Relaxed structures: TiWO2

In TiWO2, every Ti atom was replaced by Cr, Zr or Hf. Each began in the structure of TiWO2, and the atoms and the lattice relaxed within its symmetry.

HfWO2 (P-6), held on the lattice of TiWO2, relaxed in PBE (VASP):
{"group": "P-6", "cell": {"a": 4.828, "c": 6.603}, "sites": [["Hf", "1e", "2/3", "1/3", 0], ["Hf", "2g", 0, 0, 0.259], ["O", "6l", 0.0063, 0.4296, 0.2469], ["W", "1c", "1/3", "2/3", 0], ["W", "1d", "1/3", "2/3", 0.5], ["W", "1f", "2/3", "1/3", 0.5]]}
